In6AlAs7 (Cm)

The starting structure is that of InAs (F-43m), with 1/7 of the In replaced by Al in one ordered arrangement.

We optimised the atoms and lattice with plane-wave r2SCAN in our DFT code, keeping the symmetry. We then ran the hybrid HSE03 (our DFT code) on the result. For comparison we relaxed it with PBEsol (our DFT code).

Computing times, on virtual CPUs of a shared Intel Xeon (Granite Rapids) server
Method | k-points | One run
r2SCAN (our DFT code) | 6×3×3 | 3.3 min on 4 CPUs
r2SCAN (VASP) | 6×3×3 | not given
PBEsol (our DFT code) | 6×3×3 | 3.2 min on 2 CPUs
r2SCAN+D3(BJ) (our DFT code) | 6×3×3 | 3.9 min on 1 CPU
HSE03 (our DFT code) | 4×2×2 | 7.2 min on 4 CPUs
One run is the wall time to compute the 14-atom cell from scratch, at fixed geometry with those k-points, plus any analysis of its bands, orbitals and charges, which differs between methods.

data_In6AlAs7
_symmetry_space_group_name_H-M 'Cm'
_symmetry_Int_Tables_number 8
_cell_length_a 18.618
_cell_length_b 4.275
_cell_length_c 10.465
_cell_angle_alpha 90
_cell_angle_beta 111.98
_cell_angle_gamma 90
loop_
_atom_site_label
_atom_site_fract_x
_atom_site_fract_y
_atom_site_fract_z
Al1 0.4283 0 0.0356
As1 0.9914 0 0.0046
As2 0.711 0 0.1405
As3 0.428 0 0.2713
As4 0.1436 0 0.4326
As5 0.8596 0 0.5677
As6 0.5729 0 0.7181
As7 0.2941 0 0.8651
In1 0.1383 0 0.1775
In2 0.8564 0 0.3135
In3 0.5694 0 0.4635
In4 0.2885 0 0.6085
In5 0.0008 0 0.7575
In6 0.7181 0 0.894

Property | r2SCAN | HSE03 | PBEsol
Band gap (eV) | 0.37 | 0.52 | 0.00
Formation energy (eV/atom) | −0.420 | n/a | −0.223
Volume per atom (Å³) | 27.58 | n/a | 27.35
Harmonic-mean electron mass (m_e) | 0.028 | n/a | n/a
Harmonic-mean hole mass (m_e) | 0.07 | n/a | n/a

In r2SCAN the gap is direct; the valence edge is mainly As p; the conduction edge is mainly In s and As s. The tight-binding model GFN1-xTB has no result, as it failed a test of convergence.

At 0 K, the machine-learned potential MACE-MPA-0 finds no imaginary vibration in a supercell of 56 atoms.